Relaxed structures: Fe2B

One point defect at a time was put into Fe2B: Fe-on-B antisite; Fe vacancy; B-on-Fe antisite. The perfect cell has 24 atoms. Its lattice was held, and the atoms relaxed.

A neutral Fe-on-B antisite in Fe2B (I4/mcm), 24-atom cell, spin-polarized, relaxed in PBEsol:
{"group": "I422", "cell": {"a": 7.048, "c": 8.313}, "sites": [["B", "2b", 0, 0, 0.5], ["B", "4c", 0, 0.5, 0], ["B", "4d", 0, 0.5, 0.25], ["B", "4e", 0, 0, 0.2503], ["Fe", "2a", 0, 0, 0], ["Fe", "16k", 0.0854, 0.2486, 0.3747], ["Fe", "16k", 0.0881, 0.261, 0.8719]]}

A neutral B-on-Fe antisite in Fe2B (I4/mcm), 24-atom cell, spin-polarized, relaxed in PBEsol:
24
Lattice="0 -4.984 -4.1564 4.984 0 4.1564 -4.984 0 4.1564" pbc="T T T"
B 0.018 -4.974 -3.13
B -0.028 -4.954 -1.056
Fe -3.284 -4.186 -0.002
Fe 1.66 -4.181 -0.002
Fe -0.811 -3.309 -0.002
Fe 0.844 -1.66 -0.002
B -2.462 -2.533 1.027
B 2.503 -2.495 1.028
B -0.028 -4.954 1.052
Fe 3.316 -4.18 2.044
Fe -1.668 -4.18 2.108
Fe -4.128 -3.321 2.06
Fe 0.856 -3.321 2.092
Fe -0.812 -1.669 2.084
Fe 1.623 -0.893 2.219
B 0.018 -4.974 3.126
B -2.481 -2.495 3.124
B 2.522 -2.533 3.125
Fe -0.74 -3.236 4.154
B 0.409 -1.493 4.154
Fe -1.674 -0.824 4.154
Fe 3.323 -0.849 4.154
Fe 1.623 -0.893 6.09
Fe -0.812 -1.669 6.224
